Relaxed structures: HfC

In HfC, one Hf atom in 16 was replaced by Ru or Re. All runs used one cell of 32 atoms, in which the atoms and the lattice relaxed.

HfC (Fm-3m), relaxed in SOGGA (VASP):
{"group": "Fm-3m", "cell": {"a": 4.596}, "sites": [["C", "4b", 0, 0, 0.5], ["Hf", "4a", 0, 0, 0]]}

Ru substituting for Hf in HfC (Fm-3m), 1 in 16, relaxed in r2SCAN (our DFT code):
{"group": "Im-3m", "cell": {"a": 9.24}, "sites": [["C", "8c", 0.25, 0.25, 0.25], ["C", "12d", 0, 0.25, 0.5], ["C", "12e", 0, 0, 0.2502], ["Hf", "6b", 0, 0, 0.5], ["Hf", "24h", 0, 0.2482, 0.2482], ["Ru", "2a", 0, 0, 0]]}

Ru substituting for Hf in HfC (Fm-3m), 1 in 16, relaxed in PBEsol (our DFT code):
{"group": "Im-3m", "cell": {"a": 9.172}, "sites": [["C", "8c", 0.25, 0.25, 0.25], ["C", "12d", 0, 0.25, 0.5], ["C", "12e", 0, 0, 0.2489], ["Hf", "6b", 0, 0, 0.5], ["Hf", "24h", 0, 0.2483, 0.2483], ["Ru", "2a", 0, 0, 0]]}

Ru substituting for Hf in HfC (Fm-3m), 1 in 16, relaxed in SOGGA (VASP):
{"group": "Im-3m", "cell": {"a": 9.149}, "sites": [["C", "8c", 0.25, 0.25, 0.25], ["C", "12d", 0, 0.25, 0.5], ["C", "12e", 0, 0, 0.2486], ["Hf", "6b", 0, 0, 0.5], ["Hf", "24h", 0, 0.2484, 0.2484], ["Ru", "2a", 0, 0, 0]]}

Ru substituting for Hf in HfC (Fm-3m), 1 in 16, relaxed in r2SCAN+SOC (our DFT code):
{"group": "Im-3m", "cell": {"a": 9.233}, "sites": [["C", "8c", 0.25, 0.25, 0.25], ["C", "12d", 0, 0.25, 0.5], ["C", "12e", 0, 0, 0.2503], ["Hf", "6b", 0, 0, 0.5], ["Hf", "24h", 0, 0.2482, 0.2482], ["Ru", "2a", 0, 0, 0]]}

Ru substituting for Hf in HfC (Fm-3m), 1 in 16, relaxed in HSE06 (our DFT code):
{"group": "Im-3m", "cell": {"a": 9.238}, "sites": [["C", "8c", 0.25, 0.25, 0.25], ["C", "12d", 0, 0.25, 0.5], ["C", "12e", 0, 0, 0.2504], ["Hf", "6b", 0, 0, 0.5], ["Hf", "24h", 0, 0.2479, 0.2479], ["Ru", "2a", 0, 0, 0]]}

Re substituting for Hf in HfC (Fm-3m), 1 in 16, relaxed in r2SCAN (our DFT code):
{"group": "Im-3m", "cell": {"a": 9.228}, "sites": [["C", "8c", 0.25, 0.25, 0.25], ["C", "12d", 0, 0.25, 0.5], ["C", "12e", 0, 0, 0.244], ["Hf", "6b", 0, 0, 0.5], ["Hf", "24h", 0, 0.2492, 0.2492], ["Re", "2a", 0, 0, 0]]}

Re substituting for Hf in HfC (Fm-3m), 1 in 16, relaxed in PBEsol (our DFT code):
{"group": "Im-3m", "cell": {"a": 9.163}, "sites": [["C", "8c", 0.25, 0.25, 0.25], ["C", "12d", 0, 0.25, 0.5], ["C", "12e", 0, 0, 0.2433], ["Hf", "6b", 0, 0, 0.5], ["Hf", "24h", 0, 0.2492, 0.2492], ["Re", "2a", 0, 0, 0]]}

Re substituting for Hf in HfC (Fm-3m), 1 in 16, relaxed in SOGGA (VASP):
{"group": "Im-3m", "cell": {"a": 9.141}, "sites": [["C", "8c", 0.25, 0.25, 0.25], ["C", "12d", 0, 0.25, 0.5], ["C", "12e", 0, 0, 0.2436], ["Hf", "6b", 0, 0, 0.5], ["Hf", "24h", 0, 0.2492, 0.2492], ["Re", "2a", 0, 0, 0]]}

Re substituting for Hf in HfC (Fm-3m), 1 in 16, relaxed in r2SCAN+SOC (our DFT code):
{"group": "Im-3m", "cell": {"a": 9.223}, "sites": [["C", "8c", 0.25, 0.25, 0.25], ["C", "12d", 0, 0.25, 0.5], ["C", "12e", 0, 0, 0.2443], ["Hf", "6b", 0, 0, 0.5], ["Hf", "24h", 0, 0.2492, 0.2492], ["Re", "2a", 0, 0, 0]]}

Re substituting for Hf in HfC (Fm-3m), 1 in 16, relaxed in HSE06 (our DFT code):
{"group": "Im-3m", "cell": {"a": 9.223}, "sites": [["C", "8c", 0.25, 0.25, 0.25], ["C", "12d", 0, 0.25, 0.5], ["C", "12e", 0, 0, 0.2429], ["Hf", "6b", 0, 0, 0.5], ["Hf", "24h", 0, 0.2493, 0.2493], ["Re", "2a", 0, 0, 0]]}
